Trigonal Na2Mn3VO8 from first principles

This crystal was derived from Li2Mn3VO8 (R-3m) by replacing Li by Na.

The geometry is from PBEsol (VASP, 520 eV cutoff) under symmetry constraints. Values from the machine-learned potential PET-OMat-S follow a separate relaxation.

Computing times, on virtual CPUs of a shared server
Method | k-points | One run
PBEsol (VASP) | 7×7×7 | 2.6 min on 8 CPUs
PET-OMat-S | n/a | under 1 s on 1 CPU
One run is the wall time to compute the 14-atom cell from scratch, at fixed geometry with those k-points, plus any analysis of its bands, orbitals and charges, which differs between methods.

A machine-learned potential finds that this structure, once disturbed, distorts and gains at least 32 meV per atom. The density of states is a broadened average over interpolated bands, and can be 20% or more from the value at the Fermi level itself. PBEsol often misses the gap of magnetic compounds like this one. The formation energy's elemental references include antiferromagnetic fcc Mn. Bulk Na2Mn3VO8 was computed with parallel spins. At its relaxed geometry under PBEsol, one antiparallel start ends within 15 meV per magnetic atom, so the true order is left open.

data_Na2Mn3VO8
_symmetry_space_group_name_H-M 'R-3m'
_symmetry_Int_Tables_number 166
_cell_length_a 5.939
_cell_length_b 5.939
_cell_length_c 14.697
_cell_angle_alpha 90
_cell_angle_beta 90
_cell_angle_gamma 120
loop_
_atom_site_label
_atom_site_fract_x
_atom_site_fract_y
_atom_site_fract_z
Na1 0 0 0.1249
O1 0 0 0.2694
O2 0.193 0.3861 0.0752
V1 0 0 0.5
Mn1 0 0.5 0

Method | Formation energy (eV/atom) | Spin moment per atom (μB) | Volume per atom (Å³) | Density of states within 0.4 eV of E_F (states/eV per atom)
PBEsol | −1.887 | 0.71 | 10.69 | 0.50
PET-OMat-S | n/a | n/a | 11.81 | n/a

It has no band gap in PBEsol, and the states at the Fermi level are mainly Mn d and V d.

At 0 K, PET-OMat-S finds it unstable, with imaginary vibration at the zone centre (down to 379i cm⁻¹).